Relaxed structures from a DFT study of B on Ga's site in Ga2O3 (C2/m); tetrahedral Ga site, neutral, B relaxed off the site

They can include metastable forms, forms that only their symmetry keeps from distorting, and reference structures, such as a clean host or a free molecule. Many lattices were held, and may come from another functional.

A supercell with the defect (1 B, 35 Ga and 54 O atoms), relaxed in r2SCAN:
90
Lattice="0 9.1397 0 7.5287 4.5699 -5.651 -10.8849 0 -5.6579" pbc="T T T"
O -3.583 9.138 -9.931
O -3.551 5.804 -9.804
O -3.551 12.473 -9.804
Ga -2.651 7.515 -9.639
Ga -2.651 10.762 -9.639
B -3.074 4.569 -9.283
O -5.96 4.57 -9.079
O 0.222 6.108 -9.084
O -5.791 7.589 -9.116
O 0.214 9.139 -9.094
O -5.789 10.69 -9.116
O 0.223 12.168 -9.084
O -2.399 4.568 -8.064
O -2.224 7.6 -7.861
O -2.224 10.677 -7.861
Ga -5.493 4.569 -7.294
Ga 0.715 6.1 -7.324
Ga -5.447 7.611 -7.305
Ga 0.699 9.139 -7.325
Ga -5.447 10.667 -7.305
Ga 0.715 12.177 -7.323
O -4.469 3.062 -7.013
O 1.695 4.569 -7.017
O -4.469 6.076 -7.014
O 1.707 7.625 -7.019
O -4.46 9.139 -7.021
O 1.707 10.653 -7.019
Ga -8.675 1.472 -6.667
Ga -2.568 3.04 -6.714
Ga -8.704 4.568 -6.69
Ga 3.598 4.568 -6.696
Ga -2.567 6.096 -6.715
Ga 3.623 7.614 -6.689
Ga -8.675 7.665 -6.666
Ga -2.555 9.138 -6.711
Ga 3.623 10.662 -6.688
O -0.673 3.071 -6.063
O -0.673 6.065 -6.063
O -6.76 1.571 -6.005
O -6.818 4.568 -5.992
O 5.489 4.569 -5.992
O -6.76 7.567 -6.005
O 5.539 7.582 -5.993
O -0.66 9.138 -6.026
O 5.539 10.695 -5.993
O -2.71 4.568 -5.359
O -8.796 9.138 -5.38
O -8.869 3.03 -5.295
O -8.868 6.108 -5.295
O 3.439 6.101 -5.282
O -2.717 7.618 -5.295
O 3.481 9.139 -5.29
O -2.717 10.658 -5.294
O 3.439 12.176 -5.282
Ga -6.956 3.043 -4.607
Ga -0.8 4.569 -4.647
Ga -6.955 6.094 -4.608
Ga 5.331 6.058 -4.603
Ga -0.83 7.623 -4.612
Ga -7.044 9.138 -4.597
Ga 5.393 9.139 -4.605
Ga -0.83 10.653 -4.611
Ga 5.332 12.222 -4.603
O -5.031 3.057 -4.257
O 1.104 4.568 -4.286
O -5.031 6.079 -4.258
O 1.087 7.611 -4.303
O -5.08 9.138 -4.263
O 1.087 10.664 -4.303
Ga -4.068 1.512 -3.984
Ga 2.094 3.04 -3.967
Ga -4.017 4.568 -3.986
Ga 2.094 6.096 -3.967
Ga -4.067 7.625 -3.985
Ga 2.093 9.138 -4.015
O -1.177 3.053 -3.48
O -1.177 6.084 -3.48
O -1.164 9.138 -3.435
O 2.615 9.138 -2.267
O -3.567 1.52 -2.205
O 2.549 3.031 -2.19
O -3.523 4.568 -2.204
O 2.548 6.105 -2.19
O -3.567 7.616 -2.205
Ga -0.696 3.042 -1.703
Ga -0.696 6.096 -1.703
Ga -0.684 9.139 -1.647
O 0.287 1.529 -1.369
O 0.282 4.569 -1.406
O 0.287 7.609 -1.368

A supercell with the defect (1 B, 63 Ga and 96 O atoms), relaxed in r2SCAN:
160
Lattice="0 -12.1863 0 10.8849 0 5.6579 -2.7817 -6.0931 11.3065" pbc="T T T"
O -0.25 -7.693 1.378
O -0.25 -4.493 1.378
O -0.202 -10.956 1.511
O -0.202 -1.23 1.511
Ga 0.685 -6.093 1.643
Ga 0.725 -9.279 1.669
Ga 0.725 -2.907 1.67
B 0.273 -12.186 2.036
O 3.578 -10.645 2.218
O 3.583 -7.615 2.202
O 3.583 -4.571 2.202
O 3.578 -1.541 2.218
O 0.943 -12.186 3.256
O 1.14 -9.165 3.449
O 1.149 -6.093 3.425
O 1.14 -3.021 3.449
Ga 4.061 -10.656 3.98
Ga 4.057 -7.613 3.977
Ga 4.057 -4.573 3.977
Ga 4.061 -1.53 3.981
O 5.042 -12.186 4.29
O 5.052 -9.134 4.291
O 5.06 -6.093 4.284
O 5.052 -3.052 4.291
Ga 0.781 -13.718 4.605
Ga 6.949 -12.186 4.6
Ga 0.781 -10.655 4.605
Ga 6.966 -9.145 4.621
Ga 0.812 -7.614 4.588
Ga 6.974 -6.092 4.631
Ga 0.811 -4.573 4.588
Ga 6.966 -3.04 4.621
O 2.68 -13.679 5.252
O 8.841 -12.186 5.315
O 2.68 -10.693 5.252
O 8.88 -9.181 5.323
O 2.704 -7.623 5.275
O 8.873 -6.093 5.316
O 2.704 -4.563 5.275
O 8.88 -3.005 5.324
O 0.632 -12.186 5.952
O 6.788 -10.662 6.018
O 0.641 -9.14 6.011
O 6.817 -7.626 6.033
O 0.65 -6.093 5.989
O 6.818 -4.56 6.033
O 0.641 -3.046 6.011
O 6.788 -1.524 6.018
Ga 2.544 -12.186 6.673
Ga 8.679 -10.699 6.703
Ga 2.531 -9.137 6.688
Ga 8.722 -7.632 6.712
Ga 2.538 -6.093 6.691
Ga 8.723 -4.554 6.712
Ga 2.531 -3.05 6.688
Ga 8.679 -1.487 6.703
O -1.687 -13.713 7.032
O 4.45 -12.186 7.026
O -1.687 -10.66 7.032
O 4.448 -9.145 7.017
O -1.697 -7.618 7.022
O 4.46 -6.093 7.013
O -1.697 -4.569 7.022
O 4.448 -3.042 7.017
Ga -0.692 -15.241 7.338
Ga 5.446 -13.708 7.326
Ga -0.691 -12.187 7.311
Ga 5.446 -10.665 7.326
Ga -0.692 -9.131 7.338
Ga 5.447 -7.621 7.318
Ga -0.693 -6.094 7.3
Ga 5.447 -4.566 7.318
O 2.178 -13.704 7.837
O 2.178 -10.669 7.837
O 2.199 -7.617 7.847
O 2.199 -4.569 7.846
O 8.279 -12.186 7.883
O 8.402 -9.179 7.861
O 8.385 -6.093 7.863
O 8.402 -3.007 7.861
O -0.23 -15.25 9.113
O 5.922 -13.707 9.102
O -0.215 -12.186 9.087
O 5.922 -10.665 9.102
O -0.23 -9.123 9.113
O 5.932 -7.621 9.094
O -0.187 -6.093 9.05
O 5.932 -4.565 9.094
Ga 2.641 -13.71 9.624
Ga 2.641 -10.662 9.625
Ga 2.656 -7.619 9.632
Ga 2.656 -4.567 9.631
Ga 8.75 -12.186 9.663
Ga 8.784 -9.138 9.661
Ga 8.791 -6.093 9.656
Ga 8.784 -3.048 9.661
O 3.656 -15.224 9.906
O 3.639 -12.186 9.917
O 3.656 -9.149 9.906
O 9.782 -7.619 9.941
O 3.658 -6.093 9.906
O 9.782 -4.568 9.941
O 9.758 -13.702 9.955
O 9.758 -10.67 9.954
Ga -0.564 -16.809 10.298
Ga 5.555 -15.232 10.265
Ga -0.58 -13.719 10.258
Ga 5.544 -12.186 10.269
Ga -0.58 -10.654 10.259
Ga 5.555 -9.14 10.265
Ga -0.564 -7.564 10.298
Ga 5.56 -6.093 10.258
O 1.354 -16.71 10.95
O 1.313 -13.704 10.944
O 1.313 -10.668 10.944
O 1.354 -7.663 10.95
O 7.441 -15.234 10.957
O 7.433 -12.186 10.969
O 7.441 -9.139 10.956
O 7.445 -6.093 10.957
O -0.749 -12.186 11.649
O -0.686 -6.093 11.592
O -0.749 -15.25 11.668
O 5.389 -13.709 11.668
O 5.389 -10.663 11.668
O -0.749 -9.123 11.669
O 5.385 -7.611 11.667
O 5.385 -4.575 11.667
Ga 1.159 -15.237 12.34
Ga 1.15 -12.186 12.346
Ga 1.159 -9.135 12.34
Ga 7.281 -13.713 12.361
Ga 7.281 -10.661 12.361
Ga 7.274 -7.611 12.369
Ga 1.067 -6.093 12.363
Ga 7.274 -4.576 12.369
O 3.07 -15.222 12.696
O 3.069 -12.186 12.699
O 3.069 -9.149 12.696
O 3.025 -6.093 12.69
Ga 4.034 -16.765 12.973
Ga 4.067 -13.707 12.995
Ga 4.067 -10.664 12.995
Ga 4.034 -7.607 12.973
O 6.922 -15.233 13.519
O 6.919 -12.187 13.516
O 6.922 -9.141 13.519
O 6.937 -6.094 13.542
O 4.524 -16.756 14.754
O 4.551 -13.711 14.775
O 4.551 -10.66 14.775
O 4.524 -7.615 14.754
Ga 7.413 -15.235 15.289
Ga 7.403 -12.186 15.286
Ga 7.413 -9.138 15.289
Ga 7.427 -6.093 15.326
O 8.392 -16.749 15.623
O 8.396 -13.707 15.575
O 8.396 -10.666 15.575
O 8.392 -7.624 15.623

A supercell with the defect (1 B, 35 Ga and 54 O atoms), relaxed in HSE06:
90
Lattice="0 9.1259 0 7.529 4.563 -5.6313 -10.8985 0 -5.6559" pbc="T T T"
O -3.595 9.126 -9.917
O -3.562 5.795 -9.786
O -3.563 12.457 -9.786
Ga -2.665 7.506 -9.623
Ga -2.665 10.747 -9.623
B -3.097 4.563 -9.263
O -5.958 4.564 -9.06
O 0.231 6.099 -9.065
O -5.789 7.578 -9.101
O 0.223 9.126 -9.074
O -5.787 10.676 -9.101
O 0.232 12.152 -9.065
O -2.422 4.563 -8.049
O -2.251 7.589 -7.848
O -2.252 10.663 -7.849
Ga -5.496 4.564 -7.28
Ga 0.709 6.092 -7.306
Ga -5.448 7.6 -7.295
Ga 0.693 9.126 -7.307
Ga -5.448 10.654 -7.295
Ga 0.709 12.16 -7.306
O -4.479 3.059 -7.001
O 1.682 4.563 -7
O -4.479 6.068 -7.002
O 1.692 7.614 -7.002
O -4.471 9.127 -7.01
O 1.693 10.639 -7.002
Ga -8.688 1.469 -6.667
Ga -2.578 3.036 -6.702
Ga -8.721 4.563 -6.689
Ga 3.586 4.563 -6.684
Ga -2.578 6.09 -6.702
Ga 3.612 7.605 -6.676
Ga -8.688 7.656 -6.668
Ga -2.566 9.126 -6.702
Ga 3.612 10.647 -6.676
O -0.684 3.07 -6.06
O -0.685 6.057 -6.06
O -6.77 1.577 -6.014
O -6.831 4.563 -5.998
O 5.48 4.563 -5.98
O -6.769 7.55 -6.014
O 5.531 7.572 -5.985
O -0.671 9.126 -6.021
O 5.53 10.68 -5.985
O -8.789 9.125 -5.389
O -8.88 3.026 -5.285
O -2.719 4.562 -5.342
O -8.88 6.1 -5.285
O 3.432 6.093 -5.26
O -2.723 7.608 -5.276
O 3.475 9.126 -5.272
O -2.723 10.643 -5.276
O 3.432 12.159 -5.26
Ga -6.966 3.039 -4.607
Ga -0.807 4.563 -4.637
Ga 5.322 6.049 -4.587
Ga -6.965 6.087 -4.608
Ga -0.838 7.615 -4.596
Ga -7.055 9.126 -4.594
Ga 5.394 9.126 -4.591
Ga -0.838 10.637 -4.596
Ga 5.322 12.205 -4.587
O -5.038 3.053 -4.26
O 1.098 4.563 -4.282
O -5.038 6.071 -4.261
O 1.081 7.602 -4.299
O -5.086 9.125 -4.267
O 1.081 10.649 -4.299
Ga -4.085 1.511 -3.984
Ga 2.077 3.036 -3.962
Ga -4.037 4.562 -3.987
Ga 2.077 6.089 -3.962
Ga -4.085 7.614 -3.985
Ga 2.079 9.126 -4.014
O -1.163 3.05 -3.469
O -1.163 6.077 -3.469
O -1.153 9.126 -3.421
O 2.592 9.126 -2.272
O -3.597 1.52 -2.208
O 2.524 3.029 -2.19
O -3.553 4.563 -2.209
O 2.524 6.097 -2.19
O -3.597 7.606 -2.208
Ga -0.691 3.038 -1.695
Ga -0.691 6.088 -1.695
Ga -0.68 9.126 -1.636
O 0.281 1.527 -1.36
O 0.276 4.563 -1.399
O 0.281 7.599 -1.36

A supercell with the defect (1 B, 35 Ga and 54 O atoms), relaxed in PBEsol:
90
Lattice="0 9.148 0 7.5225 4.574 -5.6366 -10.8866 0 -5.6577" pbc="T T T"
O -3.593 9.148 -9.92
O -3.556 5.813 -9.801
O -3.557 12.483 -9.801
Ga -2.664 7.525 -9.627
Ga -2.664 10.771 -9.628
B -3.066 4.574 -9.289
O -5.975 4.576 -9.072
O 0.205 6.116 -9.071
O -5.803 7.597 -9.108
O 0.198 9.149 -9.081
O -5.801 10.702 -9.107
O 0.208 12.18 -9.071
O -2.397 4.574 -8.06
O -2.225 7.609 -7.853
O -2.226 10.687 -7.854
Ga -5.493 4.575 -7.293
Ga 0.712 6.108 -7.314
Ga -5.451 7.619 -7.299
Ga 0.693 9.148 -7.315
Ga -5.451 10.679 -7.299
Ga 0.712 12.189 -7.314
O -4.476 3.066 -7.008
O 1.686 4.575 -7.006
O -4.475 6.084 -7.01
O 1.698 7.634 -7.009
O -4.468 9.149 -7.015
O 1.698 10.663 -7.009
Ga -8.683 1.473 -6.664
Ga -2.572 3.045 -6.713
Ga -8.708 4.573 -6.694
Ga 3.59 4.573 -6.689
Ga -2.572 6.102 -6.714
Ga 3.615 7.622 -6.68
Ga -8.683 7.673 -6.664
Ga -2.563 9.148 -6.707
Ga 3.615 10.672 -6.68
O -0.678 3.074 -6.056
O -0.678 6.073 -6.056
O -6.767 1.57 -6.001
O -6.821 4.573 -5.991
O 5.48 4.574 -5.981
O -6.767 7.578 -6.001
O 5.531 7.591 -5.981
O -0.666 9.148 -6.019
O 5.53 10.705 -5.982
O -2.716 4.574 -5.357
O -8.814 9.147 -5.367
O -8.874 3.034 -5.296
O -8.874 6.115 -5.296
O 3.431 6.109 -5.274
O -2.724 7.627 -5.292
O 3.472 9.149 -5.28
O -2.724 10.669 -5.291
O 3.431 12.188 -5.273
Ga -6.96 3.047 -4.604
Ga -0.805 4.575 -4.64
Ga -6.96 6.101 -4.604
Ga 5.326 6.064 -4.591
Ga -0.837 7.632 -4.604
Ga -7.052 9.148 -4.593
Ga 5.385 9.149 -4.593
Ga -0.837 10.665 -4.604
Ga 5.326 12.234 -4.591
O -5.035 3.061 -4.255
O 1.099 4.573 -4.279
O -5.035 6.085 -4.256
O 1.081 7.62 -4.295
O -5.085 9.147 -4.26
O 1.081 10.675 -4.295
Ga -4.076 1.513 -3.983
Ga 2.085 3.044 -3.96
Ga -4.025 4.573 -3.985
Ga 2.085 6.103 -3.96
Ga -4.076 7.633 -3.983
Ga 2.082 9.147 -4.005
O -1.189 3.059 -3.477
O -1.189 6.091 -3.477
O -1.177 9.149 -3.433
O 2.615 9.147 -2.259
O -3.564 1.523 -2.207
O 2.55 3.033 -2.186
O -3.52 4.573 -2.206
O 2.55 6.113 -2.186
O -3.565 7.623 -2.207
Ga -0.696 3.047 -1.704
Ga -0.696 6.102 -1.704
Ga -0.686 9.148 -1.65
O 0.281 1.531 -1.368
O 0.279 4.575 -1.408
O 0.281 7.618 -1.369
